Crystal record: CsAgHfF6 (P312)

This crystal was modelled from KAgHfF6 (P312) by replacing K by Cs.

How was it computed?
r2SCAN: meta-GGA DFT (our DFT code), gave the structure
HSE06: hybrid DFT (our DFT code), relaxed for itself
PBEsol: plane-wave DFT (our DFT code), relaxed for itself

Computing times, on virtual CPUs of a shared AMD EPYC server
Method | k-points | One run
r2SCAN (our DFT code) | 5×5×5 | 46 s on 1 CPU
PBEsol (our DFT code) | 5×5×5 | 27 s on 1 CPU
TPSSh (VASP) | 3×3×3 | not given
HSE06 (our DFT code) | 3×3×3 | 56 s on 1 CPU
One run is the wall time to compute the 9-atom cell from scratch, at fixed geometry with those k-points, plus any analysis of its bands, orbitals and charges, which differs between methods. Semilocal runs correct the energies, forces and stresses of TPSSh (VASP) and HSE06 (our DFT code) for a coarse k-mesh, and a single run's time leaves them out.

The HSE06 k-mesh is coarse, which can put its gap about 0.05 eV off.

Where are the atoms?
{"space_group": "P312 (No. 149)", "abc_angstrom": [6.136, 6.136, 6.069], "angles": [90, 90, 120], "sites": [["F", "6l", 0.6457, 0.0547, 0.3114], ["Cs", "1a", 0, 0, 0], ["Ag", "1d", 0.3333, 0.6667, 0.5], ["Hf", "1f", 0.6667, 0.3333, 0.5]]}

Cs has 6 F at 3.02 Å; Hf has 6 F at 2.01 Å; Ag has 6 F at 2.47 Å.

What is known of its stability?
At 0 K, r2SCAN finds a vibration that is very soft or unstable, though PBEsol finds no imaginary vibration at the zone centre.

What does the calculation predict?
Property | Method and value
Band gap (eV) | r2SCAN gives 3.90, HSE06 gives 5.46, PBEsol gives 3.32
Formation energy (eV/atom) | r2SCAN gives −3.222, HSE06 gives −3.152, PBEsol gives −2.952
Volume per atom (Å³) | r2SCAN gives 21.99, HSE06 gives 22.75, PBEsol gives 21.73
Mean static permittivity | PBEsol gives 7.2
Bulk modulus (GPa) | HSE06 gives 18, PBEsol gives 20
Harmonic-mean electron mass (m_e) | r2SCAN gives 0.685, HSE06 gives 0.686, PBEsol gives 0.683

In r2SCAN the gap is direct; the valence edge is mainly Ag d. Local-orbital LDA in the program SIESTA disagrees on the volume per atom, giving 19.42 Å³.